Relaxed structures: Cd3Zn3SeTe5

One point defect at a time was put into Cd3Zn3SeTe5: Te-on-Zn antisite (next to 1 Se and 3 Te); Te vacancy (site 4 of 5); Cd-on-Te antisite (site 5 of 5). The perfect cell has 36 atoms. Its lattice was held, and the atoms relaxed.

Cd3Zn3SeTe5 (P3m1), relaxed in PBEsol (GPAW):
{"group": "P3m1", "cell": {"a": 4.365, "c": 21.694}, "sites": [["Cd", "1a", 0, 0, 0.8367], ["Cd", "1c", "2/3", "1/3", 0.0159], ["Cd", "1c", "2/3", "1/3", 0.6577], ["Se", "1a", 0, 0, 0.2963], ["Te", "1a", 0, 0, 0.6066], ["Te", "1a", 0, 0, 0.9646], ["Te", "1c", "2/3", "1/3", 0.1442], ["Te", "1c", "2/3", "1/3", 0.4474], ["Te", "1c", "2/3", "1/3", 0.7856], ["Zn", "1a", 0, 0, 0.1832], ["Zn", "1a", 0, 0, 0.4857], ["Zn", "1c", "2/3", "1/3", 0.326]]}

A neutral Te-on-Zn antisite (next to 1 Se and 3 Te) in Cd3Zn3SeTe5 (P3m1), 36-atom cell, relaxed in r2SCAN (VASP):
36
Lattice="0 7.6435 0 -6.6195 3.8218 0 0 0 21.9573" pbc="T T T"
Cd -0.08 5.108 0.201
Cd -4.465 5.158 0.201
Cd -2.401 9.029 0.436
Te -4 5.278 2.992
Te -6.572 8.467 2.992
Te -2.222 8.926 3.175
Zn -2.21 3.701 4.047
Zn -4.311 7.706 4.047
Te -5.809 10.996 4.271
Se -2.241 3.86 6.503
Se -4.464 7.653 6.503
Se -0.071 7.684 6.789
Zn -0.045 5.015 7.226
Zn -4.366 5.173 7.226
Zn -2.313 8.978 7.152
Te -2.238 8.935 9.819
Te -4.406 5.112 9.857
Te -0.012 5.081 9.857
Zn -0.019 7.654 10.616
Zn -2.214 3.82 10.698
Zn -4.416 7.65 10.698
Te -2.238 3.842 13.328
Te -4.447 7.66 13.328
Te -0.028 7.659 13.254
Cd -4.467 5.101 14.426
Cd -0.033 5.138 14.426
Cd -2.216 8.922 14.406
Te -4.49 5.095 17.224
Te -0.039 5.162 17.224
Te -2.201 8.913 17.199
Cd -2.245 3.831 18.261
Cd -4.441 7.671 18.261
Cd -0.042 7.667 18.465
Te -2.285 3.832 21.061
Te -4.462 7.705 21.061
Te -0.145 7.727 21.257

A neutral Te-on-Zn antisite (next to 1 Se and 3 Te) in Cd3Zn3SeTe5 (P3m1), 36-atom cell, relaxed in PBEsol (GPAW):
36
Lattice="0 7.561 0 -6.548 3.7805 0 0 0 21.6936" pbc="T T T"
Cd -4.409 5.092 0.181
Cd -0.067 5.052 0.181
Cd -2.352 8.918 0.446
Te -3.964 5.241 2.935
Te -6.522 8.372 2.935
Te -2.14 8.796 3.157
Zn -2.219 3.654 3.991
Zn -4.274 7.655 3.991
Te -5.726 10.866 4.211
Se -2.23 3.826 6.424
Se -4.429 7.578 6.424
Se -0.078 7.605 6.712
Zn -0.046 4.985 7.121
Zn -4.341 5.107 7.121
Zn -2.306 8.892 7.051
Te -0.024 5.032 9.74
Te -4.371 5.065 9.74
Te -2.224 8.844 9.702
Zn -0.029 7.577 10.487
Zn -2.206 3.784 10.575
Zn -4.381 7.578 10.575
Te -0.027 7.576 13.107
Te -2.215 3.804 13.184
Te -4.402 7.576 13.184
Cd -2.193 8.826 14.233
Cd -4.421 5.046 14.265
Cd -0.033 5.085 14.265
Te -4.428 5.037 17.03
Te -0.029 5.096 17.03
Te -2.168 8.812 16.993
Cd -2.212 3.778 18.048
Cd -4.379 7.586 18.048
Cd -0.033 7.579 18.231
Te -2.248 3.772 20.816
Te -4.391 7.621 20.816
Te -0.138 7.64 20.99

A neutral Te vacancy (site 4 of 5) in Cd3Zn3SeTe5 (P3m1), 36-atom cell, relaxed in r2SCAN (VASP):
{"group": "P31m", "cell": {"a": 7.644, "c": 21.957}, "sites": [["Cd", "1a", 0, 0, 0.3104], ["Cd", "1a", 0, 0, 0.983], ["Cd", "2b", "1/3", "2/3", 0.34], ["Cd", "2b", "1/3", "2/3", 0.9954], ["Cd", "3c", 0, 0.2625, 0.1778], ["Se", "3c", 0, 0.3363, 0.704], ["Te", "1a", 0, 0, 0.5514], ["Te", "1a", 0, 0, 0.8548], ["Te", "2b", "1/3", "2/3", 0.2111], ["Te", "2b", "1/3", "2/3", 0.5465], ["Te", "2b", "1/3", "2/3", 0.8623], ["Te", "3c", 0, 0.3146, 0.3844], ["Te", "3c", 0, 0.3213, 0.0457], ["Zn", "1a", 0, 0, 0.6735], ["Zn", "2b", "1/3", "2/3", 0.6701], ["Zn", "3c", 0, 0.3268, 0.5072], ["Zn", "3c", 0, 0.339, 0.8182]]}

A neutral Te vacancy (site 4 of 5) in Cd3Zn3SeTe5 (P3m1), 36-atom cell, relaxed in PBEsol (GPAW):
{"group": "P31m", "cell": {"a": 7.561, "c": 21.694}, "sites": [["Cd", "1a", 0, 0, 0.3025], ["Cd", "1a", 0, 0, 0.9837], ["Cd", "2b", "1/3", "2/3", 0.3408], ["Cd", "2b", "1/3", "2/3", 0.9974], ["Cd", "3c", 0, 0.7373, 0.1794], ["Se", "3c", 0, 0.6634, 0.7042], ["Te", "1a", 0, 0, 0.5509], ["Te", "1a", 0, 0, 0.8557], ["Te", "2b", "1/3", "2/3", 0.2116], ["Te", "2b", "1/3", "2/3", 0.5449], ["Te", "2b", "1/3", "2/3", 0.8641], ["Te", "3c", 0, 0.6801, 0.0472], ["Te", "3c", 0, 0.6913, 0.3819], ["Zn", "1a", 0, 0, 0.6738], ["Zn", "2b", "1/3", "2/3", 0.6694], ["Zn", "3c", 0, 0.6608, 0.8193], ["Zn", "3c", 0, 0.6738, 0.5054]]}

A neutral Cd-on-Te antisite (site 5 of 5) in Cd3Zn3SeTe5 (P3m1), 36-atom cell, relaxed in r2SCAN (VASP):
36
Lattice="0 7.6435 0 -6.6195 3.8218 0 0 0 21.9573" pbc="T T T"
Cd -0.006 4.929 0.213
Cd -1.483 1.699 0.526
Cd -5.15 5.52 0.526
Te -0.003 5.175 3.086
Te -2.216 1.318 3.243
Te -4.41 5.139 3.242
Zn -2.157 3.865 4.041
Zn -4.467 7.686 4.04
Zn -0.003 0.071 4.086
Se -0.004 0.009 6.534
Se -2.195 3.869 6.505
Se -4.433 7.691 6.505
Zn -2.207 1.307 7.154
Zn -4.423 5.128 7.153
Zn -0.003 5.114 7.19
Te -4.42 5.09 9.803
Te 0 5.097 9.839
Te -2.201 8.912 9.803
Zn -2.214 3.813 10.637
Zn -4.404 7.633 10.636
Zn 0 0 10.688
Te -2.254 3.769 13.276
Te -4.381 7.59 13.276
Te -0.008 7.633 13.339
Cd -0.008 5.024 14.307
Cd -4.406 5.077 14.483
Cd -2.231 8.899 14.482
Te -0.009 4.714 17.113
Te -4.409 4.954 17.291
Te -2.229 8.776 17.29
Cd -0.01 7.265 18.088
Cd -2.223 3.678 18.494
Cd -4.414 7.501 18.494
Cd -0.01 7.535 20.782
Te -2.536 4.071 21.278
Te -4.097 7.892 21.277

A neutral Cd-on-Te antisite (site 5 of 5) in Cd3Zn3SeTe5 (P3m1), 36-atom cell, relaxed in PBEsol (GPAW):
36
Lattice="0 7.561 0 -6.548 3.7805 0 0 0 21.6936" pbc="T T T"
Cd -0.004 4.836 0.209
Cd -1.452 1.709 0.481
Cd -5.097 5.487 0.478
Te -0.004 5.102 3.036
Te -2.19 1.292 3.167
Te -4.365 5.072 3.166
Zn -0.004 0.056 4
Zn -2.144 3.813 3.967
Zn -4.412 7.593 3.966
Se -0.004 0.005 6.443
Se -2.174 3.819 6.421
Se -4.383 7.6 6.421
Zn -2.185 1.285 7.054
Zn -4.372 5.065 7.053
Zn -0.005 5.063 7.1
Te -4.378 5.029 9.691
Te -0.006 5.035 9.734
Te -2.181 8.81 9.692
Zn -2.201 3.763 10.521
Zn -4.358 7.543 10.521
Zn -0.006 7.559 10.569
Te -2.23 3.728 13.143
Te -4.332 7.507 13.143
Te -0.006 7.545 13.203
Cd -0.007 4.966 14.161
Cd -4.361 5.02 14.325
Cd -2.201 8.801 14.322
Te -0.006 4.677 16.936
Te -4.361 4.927 17.102
Te -2.201 8.708 17.099
Cd -0.009 7.216 17.865
Cd -2.204 3.661 18.287
Cd -4.356 7.442 18.288
Cd -0.006 7.403 20.557
Te -2.543 4.051 21.024
Te -4.013 7.834 21.024
